Relaxed structures: HfWO4

Films of HfWO4 with (010) faces were cut to different thicknesses. Each has the bulk's composition, and bare surfaces. Indices refer to the conventional cell of the ordered crystal (Cmmm). On the tetragonal axes of the simpler crystal in which Hf and W aren't told apart, (010) is of the type {110}. The in-plane lattice was held at the bulk's, and all atoms relaxed.

HfWO4 (Cmmm), relaxed in PBEsol (Quantum ESPRESSO):
{"group": "Cmmm", "cell": {"a": 6.772, "b": 6.943, "c": 3.024}, "sites": [["Hf", "2a", 0, 0, 0], ["O", "4h", 0.2051, 0, 0.5], ["O", "4i", 0, 0.3003, 0], ["W", "2c", 0, 0.5, 0.5]]}

The (010) surface of HfWO4 (Cmmm), 3.5 Å film, relaxed in PBEsol (Quantum ESPRESSO):
6
Lattice="3.0241 0 0 0 6.7719 0 0 0 15.7771" pbc="T T F"
O 0 0 6.664
W 1.512 0 7.889
O 1.512 2.04 7.889
Hf 0 3.386 7.889
O 1.512 4.732 7.889
O 0 0 9.113

The (010) surface of HfWO4 (Cmmm), 6.9 Å film, relaxed in PBEsol (Quantum ESPRESSO):
12
Lattice="3.0241 0 0 0 6.7719 0 0 0 19.2474" pbc="T T F"
O 0 0 6.453
W 1.512 0 7.614
O 1.512 2.06 7.78
O 1.512 4.712 7.78
Hf 0 3.386 8.203
O 0 0 9.086
O 0 3.386 10.161
Hf 0 0 11.044
O 1.512 1.326 11.467
O 1.512 5.446 11.467
W 1.512 3.386 11.634
O 0 3.386 12.794

The (010) surface of HfWO4 (Cmmm), 10.4 Å film, relaxed in PBEsol (Quantum ESPRESSO):
18
Lattice="3.0241 0 0 0 6.7719 0 0 0 22.7178" pbc="T T F"
O 0 0 6.616
O 1.512 2.05 7.739
O 1.512 4.722 7.739
W 1.512 0 7.778
Hf 0 3.386 8.018
O 0 0 9.21
O 0 3.386 9.945
Hf 0 0 11.359
O 1.512 1.381 11.359
W 1.512 3.386 11.359
O 1.512 5.391 11.359
O 0 3.386 12.772
O 0 0 13.508
Hf 0 3.386 14.7
W 1.512 0 14.939
O 1.512 2.05 14.979
O 1.512 4.722 14.979
O 0 0 16.102

The (010) surface of HfWO4 (Cmmm), 13.9 Å film, relaxed in PBEsol (Quantum ESPRESSO):
24
Lattice="3.0241 0 0 0 6.7719 0 0 0 26.1881" pbc="T T F"
O 0 0 6.534
W 1.512 0 7.693
O 1.512 2.057 7.742
O 1.512 4.715 7.742
Hf 0 3.386 8.097
O 0 0 9.122
O 0 3.386 10.03
Hf 0 0 11.225
O 1.512 1.388 11.324
O 1.512 5.384 11.324
W 1.512 3.386 11.487
O 0 3.386 12.858
O 0 0 13.33
W 1.512 0 14.701
O 1.512 1.998 14.864
O 1.512 4.774 14.864
Hf 0 3.386 14.964
O 0 0 16.158
O 0 3.386 17.066
Hf 0 0 18.091
O 1.512 1.329 18.446
O 1.512 5.443 18.446
W 1.512 3.386 18.495
O 0 3.386 19.654
